Relaxed structures: Ga5AlAs5Sb

One point defect at a time was put into Ga5AlAs5Sb: Al-on-Ga antisite (site 1 of 5); Ga vacancy (site 4 of 5); O interstitial. The perfect cell has 24 atoms. Its lattice was held, and the atoms relaxed.

Ga5AlAs5Sb (Pm), relaxed in r2SCAN:
{"group": "Pm", "cell": {"a": 7.039, "b": 4.066, "c": 9.953, "beta": 90.05}, "sites": [["Al", "1a", 0.9992, 0, 0.0004], ["As", "1a", 0.0002, 0, 0.2502], ["As", "1a", 0.3298, 0, 0.91], ["As", "1a", 0.6696, 0, 0.5895], ["As", "1b", 0.1636, 0.5, 0.5833], ["As", "1b", 0.8364, 0.5, 0.9173], ["Ga", "1a", 0.3315, 0, 0.6624], ["Ga", "1a", 0.6808, 0, 0.3432], ["Ga", "1b", 0.1535, 0.5, 0.3373], ["Ga", "1b", 0.5, 0.5, 0.9864], ["Ga", "1b", 0.8353, 0.5, 0.6705], ["Sb", "1b", 0.5, 0.5, 0.2494]]}

Ga5AlAs5Sb (Pm), relaxed in PBEsol:
{"group": "Pm", "cell": {"a": 7.026, "b": 4.059, "c": 9.937, "beta": 90.06}, "sites": [["Al", "1a", 0.9993, 0, 0.0006], ["As", "1a", 0.0004, 0, 0.2504], ["As", "1a", 0.33, 0, 0.9099], ["As", "1a", 0.6697, 0, 0.5896], ["As", "1b", 0.1638, 0.5, 0.5834], ["As", "1b", 0.8361, 0.5, 0.9173], ["Ga", "1a", 0.3316, 0, 0.6622], ["Ga", "1a", 0.6807, 0, 0.3432], ["Ga", "1b", 0.1535, 0.5, 0.3374], ["Ga", "1b", 0.4998, 0.5, 0.9863], ["Ga", "1b", 0.8353, 0.5, 0.6705], ["Sb", "1b", 0.4999, 0.5, 0.2493]]}

A neutral Al-on-Ga antisite (site 1 of 5) in Ga5AlAs5Sb (Pm), 24-atom cell, relaxed in r2SCAN:
24
Lattice="-7.0385 4.0658 -0.0029 7.0385 4.0658 0.0029 -0.0041 4.0658 -9.9534" pbc="T T T"
Ga -3.52 6.099 -9.823
Ga 3.516 6.099 -9.815
As -1.156 6.099 -9.129
As -4.719 8.13 -9.061
As 2.32 8.133 -9.058
As -1.154 10.164 -9.13
Ga -1.164 6.099 -6.676
Ga -1.162 10.164 -6.674
Ga 2.332 4.065 -6.595
Ga 2.332 8.132 -6.595
As -2.327 4.065 -5.866
As -2.327 8.132 -5.866
As -5.888 6.099 -5.809
As 1.149 6.099 -5.811
Ga 1.085 2.033 -3.357
Ga -2.248 4.06 -3.413
Al 1.056 6.099 -3.364
Ga -2.248 8.138 -3.413
As 0.003 4.062 -2.488
Sb -3.514 6.099 -2.483
Sb 3.508 6.099 -2.483
As 0.003 8.135 -2.488
Al -0.005 4.064 -0.002
Al 7.034 4.068 0.001

A neutral Al-on-Ga antisite (site 1 of 5) in Ga5AlAs5Sb (Pm), 24-atom cell, relaxed in PBEsol:
24
Lattice="-7.0256 4.0595 -0.0037 7.0256 4.0595 0.0037 -0.0052 4.0595 -9.9366" pbc="T T T"
Ga -3.516 6.089 -9.808
Ga 3.507 6.089 -9.797
As -1.157 6.089 -9.113
As -1.155 10.149 -9.115
As -4.71 8.117 -9.045
As 2.316 8.121 -9.041
Ga -1.162 6.089 -6.664
Ga -1.16 10.149 -6.662
Ga 2.328 4.058 -6.582
Ga 2.328 8.12 -6.582
As -2.323 4.059 -5.857
As -2.323 8.119 -5.857
As -5.877 6.089 -5.8
As 1.147 6.089 -5.805
Ga 1.085 2.03 -3.352
Ga -2.245 4.053 -3.407
Al 1.051 6.089 -3.359
Ga -2.245 8.126 -3.407
As 0.003 4.052 -2.484
Sb -3.507 6.089 -2.477
Sb 3.499 6.089 -2.478
As 0.003 8.126 -2.484
Al -0.004 4.057 -0.003
Al 7.021 4.062 0.001

A neutral Ga vacancy (site 4 of 5) in Ga5AlAs5Sb (Pm), 24-atom cell, relaxed in r2SCAN:
23
Lattice="-7.0385 4.0658 -0.0029 7.0385 4.0658 0.0029 -0.0041 4.0658 -9.9534" pbc="T T T"
Ga 3.527 6.135 -9.887
Al -0.024 8.132 -9.944
Ga 3.527 10.128 -9.887
As -1.169 6.094 -9.11
As -4.67 8.132 -9.138
As 2.309 8.132 -9.056
As -1.169 10.17 -9.11
Ga 2.347 4.066 -6.613
Ga -1.224 6.142 -6.614
Ga 2.307 8.132 -6.572
Ga -1.224 10.121 -6.614
As -2.354 4.066 -5.841
As -5.915 6.111 -5.811
As 1.124 6.086 -5.808
As -2.399 8.132 -5.72
Ga -2.3 4.066 -3.371
Ga 1.106 2.025 -3.328
Ga 1.106 6.106 -3.328
Sb 3.67 5.766 -2.598
Sb -3.369 6.431 -2.601
As -0.009 4.066 -2.486
As -0.057 8.132 -2.494
Al -7.024 4.066 -0.007

A neutral Ga vacancy (site 4 of 5) in Ga5AlAs5Sb (Pm), 24-atom cell, relaxed in PBEsol:
23
Lattice="-7.0256 4.0595 -0.0037 7.0256 4.0595 0.0037 -0.0052 4.0595 -9.9366" pbc="T T T"
Ga 3.522 6.128 -9.89
Al -0.026 8.119 -9.93
Ga 3.522 10.11 -9.89
As -1.173 6.086 -9.085
As -4.658 8.119 -9.14
As -1.173 10.152 -9.085
As 2.31 8.119 -9.049
Ga 2.349 4.059 -6.608
Ga -1.232 6.146 -6.586
Ga 2.301 8.119 -6.56
Ga -1.232 10.092 -6.586
As -2.35 4.059 -5.826
As -5.905 6.103 -5.799
As 1.121 6.075 -5.795
As -2.409 8.119 -5.627
Ga -2.3 4.059 -3.357
Ga 1.115 2.005 -3.31
Ga 1.115 6.114 -3.31
Sb 3.703 5.713 -2.626
Sb -3.323 6.466 -2.629
As 0.004 4.059 -2.488
As -0.14 8.119 -2.513
Al 0.006 8.119 -0.012

A neutral O interstitial in Ga5AlAs5Sb (Pm), 24-atom cell, relaxed in r2SCAN:
25
Lattice="-7.0385 4.0658 -0.0029 7.0385 4.0658 0.0029 -0.0041 4.0658 -9.9534" pbc="T T T"
Al -0.152 8.313 -9.952
Ga 3.399 6.088 -9.842
Ga 3.326 10.123 -9.805
As -4.794 8.098 -9.076
As 2.163 8.09 -9.05
As -1.279 10.327 -9.13
As -1.478 6.499 -8.983
Ga -1.233 10.137 -6.68
Ga -1.23 6.027 -6.596
Ga -4.768 8.039 -6.635
Ga 2.243 8.08 -6.592
As 1.116 5.996 -5.863
As -2.4 8.091 -5.875
As -2.421 4.004 -5.84
As -5.968 6.045 -5.808
Ga -2.323 3.994 -3.39
Ga 1.103 5.902 -3.44
Ga -6.045 5.992 -3.352
Ga -2.262 8.031 -3.425
As 0.028 7.917 -2.653
As -0.073 3.975 -2.481
Sb -3.602 6.036 -2.499
Sb 3.513 5.985 -2.46
O -0.469 1.504 -0.158
Al 0.066 8.017 -0.212

A neutral O interstitial in Ga5AlAs5Sb (Pm), 24-atom cell, relaxed in PBEsol:
25
Lattice="-7.0256 4.0595 -0.0037 7.0256 4.0595 0.0037 -0.0052 4.0595 -9.9366" pbc="T T T"
Ga 3.4 6.068 -9.824
Ga 3.309 10.066 -9.791
As -4.765 8.069 -9.062
As -1.27 10.329 -9.127
As 2.144 8.05 -9.032
As -1.501 6.496 -8.948
Ga -1.232 10.114 -6.682
Ga -1.232 6.003 -6.572
Ga -4.758 8.02 -6.624
Ga 2.233 8.064 -6.579
As 1.114 5.982 -5.852
As -2.396 8.075 -5.869
As -2.425 3.983 -5.83
As -5.961 6.033 -5.802
Ga -2.332 3.991 -3.385
Ga 1.097 5.89 -3.431
Ga -6.042 5.984 -3.352
Ga -2.262 8.02 -3.424
As 0.023 7.909 -2.647
As -0.083 3.966 -2.485
Sb -3.604 6.033 -2.496
Sb 3.501 5.974 -2.455
Al 0.076 8.047 -0.207
O -0.384 1.589 -0.146
Al -0.156 4.225 -0.009
